Relaxed structures: SiC

Shear strain was applied to SiC between [0001] and [1-100]. The strain is the decrease of the right angle between them, in hundredths of a radian. Only the atoms relaxed in the strained cells.

SiC (P63mc), +1.5% shear strain between [0001] and [1-100], relaxed in HSE06 (our DFT code):
{"group": "Cm", "cell": {"a": 5.323, "b": 3.073, "c": 10.057, "beta": 90.86}, "sites": [["C", "2a", 0.1661, 0.5, 0.4381], ["C", "2a", 0.333, 0, 0.9381], ["C", "2a", 0.4997, 0.5, 0.1874], ["C", "2a", 0.4997, 0.5, 0.6874], ["Si", "2a", 0.0003, 0, 0.4999], ["Si", "2a", 0.0004, 0, 0.9999], ["Si", "2a", 0.167, 0.5, 0.25], ["Si", "2a", 0.3338, 0, 0.75]]}

SiC (P63mc), +1.5% shear strain between [0001] and [1-100], relaxed in PBEsol (GPAW):
{"group": "Cm", "cell": {"a": 5.341, "b": 3.083, "c": 10.095, "beta": 90.86}, "sites": [["C", "2a", 0.1661, 0.5, 0.4381], ["C", "2a", 0.333, 0, 0.9381], ["C", "2a", 0.4996, 0.5, 0.1874], ["C", "2a", 0.4997, 0.5, 0.6874], ["Si", "2a", 0.0003, 0, 0.5], ["Si", "2a", 0.0005, 0, 0], ["Si", "2a", 0.167, 0.5, 0.25], ["Si", "2a", 0.3338, 0, 0.75]]}

SiC (P63mc), +1.5% shear strain between [0001] and [1-100], relaxed in r2SCAN (our DFT code):
{"group": "Cm", "cell": {"a": 5.331, "b": 3.078, "c": 10.077, "beta": 90.86}, "sites": [["C", "2a", 0.1661, 0.5, 0.4381], ["C", "2a", 0.333, 0, 0.9381], ["C", "2a", 0.4997, 0.5, 0.1874], ["C", "2a", 0.4997, 0.5, 0.6874], ["Si", "2a", 0.0003, 0, 0.5], ["Si", "2a", 0.0004, 0, 0], ["Si", "2a", 0.167, 0.5, 0.25], ["Si", "2a", 0.3338, 0, 0.75]]}

SiC (P63mc), +1.5% shear strain between [0001] and [1-100], relaxed in LDA (VASP):
{"group": "Cm", "cell": {"a": 5.311, "b": 3.066, "c": 10.038, "beta": 90.86}, "sites": [["C", "2a", 0.1661, 0.5, 0.4381], ["C", "2a", 0.333, 0, 0.9381], ["C", "2a", 0.4996, 0.5, 0.1874], ["C", "2a", 0.4997, 0.5, 0.6874], ["Si", "2a", 0.0003, 0, 0.5], ["Si", "2a", 0.0005, 0, 0], ["Si", "2a", 0.167, 0.5, 0.25], ["Si", "2a", 0.3338, 0, 0.75]]}

SiC (P63mc), +3% shear strain between [0001] and [1-100], relaxed in HSE06 (our DFT code):
{"group": "Cm", "cell": {"a": 5.323, "b": 3.073, "c": 10.058, "beta": 91.72}, "sites": [["C", "2a", 0.1654, 0.5, 0.4381], ["C", "2a", 0.3329, 0, 0.9381], ["C", "2a", 0.4992, 0.5, 0.1874], ["C", "2a", 0.4995, 0.5, 0.6874], ["Si", "2a", 0.0004, 0, 0.4999], ["Si", "2a", 0.001, 0, 0.9999], ["Si", "2a", 0.1672, 0.5, 0.25], ["Si", "2a", 0.3343, 0, 0.75]]}

SiC (P63mc), +3% shear strain between [0001] and [1-100], relaxed in PBEsol (GPAW):
{"group": "Cm", "cell": {"a": 5.341, "b": 3.083, "c": 10.095, "beta": 91.72}, "sites": [["C", "2a", 0.1653, 0.5, 0.438], ["C", "2a", 0.3328, 0, 0.938], ["C", "2a", 0.4992, 0.5, 0.1874], ["C", "2a", 0.4995, 0.5, 0.6874], ["Si", "2a", 0.0005, 0, 0.5], ["Si", "2a", 0.0011, 0, 0], ["Si", "2a", 0.1673, 0.5, 0.2501], ["Si", "2a", 0.3344, 0, 0.7501]]}

SiC (P63mc), +3% shear strain between [0001] and [1-100], relaxed in r2SCAN (our DFT code):
{"group": "Cm", "cell": {"a": 5.331, "b": 3.078, "c": 10.078, "beta": 91.72}, "sites": [["C", "2a", 0.1654, 0.5, 0.4381], ["C", "2a", 0.3329, 0, 0.9381], ["C", "2a", 0.4993, 0.5, 0.1874], ["C", "2a", 0.4996, 0.5, 0.6874], ["Si", "2a", 0.0004, 0, 0.5], ["Si", "2a", 0.001, 0, 0], ["Si", "2a", 0.1671, 0.5, 0.2501], ["Si", "2a", 0.3343, 0, 0.7501]]}

SiC (P63mc), +3% shear strain between [0001] and [1-100], relaxed in LDA (VASP):
{"group": "Cm", "cell": {"a": 5.311, "b": 3.066, "c": 10.039, "beta": 91.72}, "sites": [["C", "2a", 0.1653, 0.5, 0.438], ["C", "2a", 0.3328, 0, 0.938], ["C", "2a", 0.4992, 0.5, 0.1874], ["C", "2a", 0.4995, 0.5, 0.6874], ["Si", "2a", 0.0005, 0, 0.5], ["Si", "2a", 0.0011, 0, 0], ["Si", "2a", 0.1672, 0.5, 0.25], ["Si", "2a", 0.3344, 0, 0.75]]}

SiC (P63mc), +4.5% shear strain between [0001] and [1-100], relaxed in HSE06 (our DFT code):
{"group": "Cm", "cell": {"a": 5.324, "b": 3.073, "c": 10.059, "beta": 92.58}, "sites": [["C", "2a", 0.1644, 0.5, 0.438], ["C", "2a", 0.333, 0, 0.938], ["C", "2a", 0.4988, 0.5, 0.1874], ["C", "2a", 0.4994, 0.5, 0.6874], ["Si", "2a", 0.0004, 0, 0.5], ["Si", "2a", 0.0018, 0, 0], ["Si", "2a", 0.1672, 0.5, 0.2501], ["Si", "2a", 0.335, 0, 0.7501]]}

SiC (P63mc), +4.5% shear strain between [0001] and [1-100], relaxed in PBEsol (GPAW):
{"group": "Cm", "cell": {"a": 5.342, "b": 3.083, "c": 10.097, "beta": 92.58}, "sites": [["C", "2a", 0.1643, 0.5, 0.438], ["C", "2a", 0.3329, 0, 0.938], ["C", "2a", 0.4987, 0.5, 0.1874], ["C", "2a", 0.4993, 0.5, 0.6874], ["Si", "2a", 0.0005, 0, 0.5], ["Si", "2a", 0.0019, 0, 0], ["Si", "2a", 0.1674, 0.5, 0.2501], ["Si", "2a", 0.3352, 0, 0.7501]]}

SiC (P63mc), +4.5% shear strain between [0001] and [1-100], relaxed in r2SCAN (our DFT code):
{"group": "Cm", "cell": {"a": 5.332, "b": 3.078, "c": 10.079, "beta": 92.58}, "sites": [["C", "2a", 0.1645, 0.5, 0.438], ["C", "2a", 0.333, 0, 0.938], ["C", "2a", 0.4988, 0.5, 0.1874], ["C", "2a", 0.4994, 0.5, 0.6874], ["Si", "2a", 0.0004, 0, 0.5], ["Si", "2a", 0.0017, 0, 0], ["Si", "2a", 0.1672, 0.5, 0.2501], ["Si", "2a", 0.335, 0, 0.7501]]}

SiC (P63mc), +4.5% shear strain between [0001] and [1-100], relaxed in LDA (VASP):
{"group": "Cm", "cell": {"a": 5.312, "b": 3.066, "c": 10.04, "beta": 92.58}, "sites": [["C", "2a", 0.1643, 0.5, 0.438], ["C", "2a", 0.3329, 0, 0.938], ["C", "2a", 0.4987, 0.5, 0.1874], ["C", "2a", 0.4993, 0.5, 0.6874], ["Si", "2a", 0.0005, 0, 0.5], ["Si", "2a", 0.0019, 0, 0], ["Si", "2a", 0.1673, 0.5, 0.2501], ["Si", "2a", 0.3351, 0, 0.7501]]}
